Relaxed structures: Fe7Ni

Biaxial strain was applied to Fe7Ni in the (100) plane. Positive strain is tensile. The atoms and the rest of the lattice relaxed, so that the only stress is the imposed one.

Fe7Ni (Pmmm), -2% biaxial strain in the (100) plane, spin-polarized, relaxed in PBEsol (VASP):
{"group": "Pmmm", "cell": {"a": 2.884, "b": 3.874, "c": 7.762}, "sites": [["Fe", "1a", 0, 0, 0], ["Fe", "1c", 0, 0, 0.5], ["Fe", "1f", 0.5, 0.5, 0], ["Fe", "2r", 0, 0.5, 0.2485], ["Fe", "2s", 0.5, 0, 0.2523], ["Ni", "1h", 0.5, 0.5, 0.5]]}

Fe7Ni (Pmmm), -1% biaxial strain in the (100) plane, spin-polarized, relaxed in PBEsol (VASP):
{"group": "Pmmm", "cell": {"a": 2.843, "b": 3.914, "c": 7.841}, "sites": [["Fe", "1a", 0, 0, 0], ["Fe", "1c", 0, 0, 0.5], ["Fe", "1f", 0.5, 0.5, 0], ["Fe", "2r", 0, 0.5, 0.2484], ["Fe", "2s", 0.5, 0, 0.252], ["Ni", "1h", 0.5, 0.5, 0.5]]}

Fe7Ni (Pmmm), +1% biaxial strain in the (100) plane, spin-polarized, relaxed in PBEsol (VASP):
{"group": "Pmmm", "cell": {"a": 2.771, "b": 3.993, "c": 7.999}, "sites": [["Fe", "1a", 0, 0, 0], ["Fe", "1c", 0, 0, 0.5], ["Fe", "1f", 0.5, 0.5, 0], ["Fe", "2r", 0, 0.5, 0.2482], ["Fe", "2s", 0.5, 0, 0.2514], ["Ni", "1h", 0.5, 0.5, 0.5]]}

Fe7Ni (Pmmm), +2% biaxial strain in the (100) plane, spin-polarized, relaxed in PBEsol (VASP):
{"group": "Pmmm", "cell": {"a": 2.74, "b": 4.032, "c": 8.079}, "sites": [["Fe", "1a", 0, 0, 0], ["Fe", "1c", 0, 0, 0.5], ["Fe", "1f", 0.5, 0.5, 0], ["Fe", "2r", 0, 0.5, 0.2482], ["Fe", "2s", 0.5, 0, 0.2512], ["Ni", "1h", 0.5, 0.5, 0.5]]}

Fe7Ni (Pmmm), +2% biaxial strain in the (100) plane, other dimensions held, spin-polarized, relaxed in PBEsol (VASP):
{"group": "Pmmm", "cell": {"a": 2.805, "b": 4.032, "c": 8.079}, "sites": [["Fe", "1a", 0, 0, 0], ["Fe", "1c", 0, 0, 0.5], ["Fe", "1f", 0.5, 0.5, 0], ["Fe", "2r", 0, 0.5, 0.2485], ["Fe", "2s", 0.5, 0, 0.2513], ["Ni", "1h", 0.5, 0.5, 0.5]]}
